Crystal record: Pd4Ag2MgZn (P4/mmm)

Pd4Ag2MgZn was modelled from Pd2AgZn (P4/mmm) by making a 1 + 1 superlattice of Zn and Hg (110) planes, then replacing Hg by Mg.

Method
Our DFT code relaxed the cell in r2SCAN, with our DFT code's soft PAW datasets, plane waves to 500 eV, Gaussian smearing of 0.1 eV. A copy was also relaxed with the hybrid HSE06 (our DFT code), PBEsol (our DFT code) and the machine-learned potential PET-MAD-S 1.6.

Computing times, on virtual CPUs of a shared AMD EPYC server
Method | k-points | One run
r2SCAN (our DFT code) | 9×9×5 | 47 s on 1 CPU
PBEsol (our DFT code) | 9×9×5 | 36 s on 1 CPU
r2SCAN+SOC (our DFT code) | 9×9×5 | 62 s on 2 CPUs
HSE06 (our DFT code) | 7×7×4 | 44 s on 4 CPUs
PET-MAD-S 1.6 | n/a | under 1 s on 1 CPU
One run is the wall time to compute the 8-atom cell from scratch, at fixed geometry with those k-points, plus any analysis of its bands, orbitals and charges, which differs between methods.

HSE06 tends to make a metal's bands too wide and its moments too large, so a GGA is often nearer to measurement. The density of states is a broadened average over interpolated bands, and can be 20% or more from the value at the Fermi level itself.

Properties
Property | r2SCAN | HSE06 | PBEsol | PET-MAD-S 1.6
Formation energy (eV/atom) | −0.412 | −0.522 | −0.381 | −0.408
Volume per atom (Å³) | 15.32 | 15.57 | 14.97 | 15.38
Bulk modulus (GPa) | 134 | 119 | 145 | 116
Density of states at E_F (states/eV per atom) | 0.25 | 0.21 | 0.27 | n/a
Shear modulus (GPa) | 40 | n/a | n/a | 39
Debye temperature from elasticity (K) | 271 | n/a | n/a | 268
Highest phonon at Γ (cm⁻¹) | n/a | 292 | 305 | 301

It has no band gap in r2SCAN. It has none in HSE06 either. rMS-RPBEl in the program VASP has no result, as its relaxation didn't settle in 14 steps.

Stability
At 0 K, PBEsol finds no imaginary vibration at the zone centre.

Structure
The crystal is tetragonal (P4/mmm). Its primitive cell in POSCAR format:
Pd4Ag2MgZn
1.0
0 4.2043 0
0 0 4.2043
6.9339 0 0
Mg Zn Pd Ag
1 1 4 2
Direct
0.5 0 0.5
0 0.5 0.5
0 0 0.7284
0.5 0.5 0.7284
0 0 0.2716
0.5 0.5 0.2716
0.5 0 0
0 0.5 0